Relaxed structures: SrCaTi2O6

Films of SrCaTi2O6 with (100) faces were cut to different thicknesses. Each has the bulk's composition, and bare surfaces. The in-plane lattice was held at the bulk's, and all atoms relaxed.

SrCaTi2O6 (I-42m), relaxed in PBEsol (GPAW):
{"group": "I-42m", "cell": {"a": 5.416, "c": 7.822}, "sites": [["Ca", "2b", 0, 0, 0.5], ["O", "4c", 0, 0.5, 0], ["O", "8i", 0.2019, 0.2019, 0.7399], ["Sr", "2a", 0, 0, 0], ["Ti", "4d", 0, 0.5, 0.25]]}
